Monoclinic GaPb2Sn2 from first principles

The starting structure is that of PtPb4 (P4/nbm), with Pt replaced by Ga and half of the Pb replaced by Sn in one ordered arrangement.

Method
We optimised the atoms and lattice with plane-wave PBEsol in GPAW, keeping the symmetry. For comparison we relaxed it with the machine-learned potential PET-OMat-S.

Computing times, on virtual CPUs of a shared server
Method | k-points | One run
PBEsol (GPAW) | 6×5×5 | 2.8 min on 8 CPUs
PET-OMat-S | n/a | under 1 s on 1 CPU
One run is the wall time to compute the 10-atom cell from scratch, at fixed geometry with those k-points, plus any analysis of its bands, orbitals and charges, which differs between methods.

The density of states is a broadened average over interpolated bands, and can be 20% or more from the value at the Fermi level itself.

Structure
The crystal is monoclinic (P2/c). Its primitive cell in POSCAR format:
GaPb2Sn2
1.0
6.1151 0 -0.0081
0 6.6544 0
-0.0103 0 6.6499
Ga Sn Pb
2 4 4
Direct
0 0.2739 0.25
0 0.7261 0.75
0.2774 0.4245 0.5666
0.2774 0.5755 0.0666
0.7226 0.5755 0.4334
0.7226 0.4245 0.9334
0.7348 0.9179 0.0924
0.7348 0.0821 0.5924
0.2652 0.0821 0.9076
0.2652 0.9179 0.4076

Properties
Method | Formation energy (eV/atom) | Volume per atom (Å³) | Bulk modulus (GPa) | Density of states at E_F (states/eV per atom)
PBEsol | 0.027 | 27.06 | n/a | 0.46
PET-OMat-S | 0.021 | 28.58 | 42 | n/a

It has no band gap in PBEsol, and the states at the Fermi level are mainly Sn p and Pb p.

Stability
At 0 K, PET-OMat-S finds no imaginary vibration in a supercell of 80 atoms. In PBEsol it is unstable against its elements.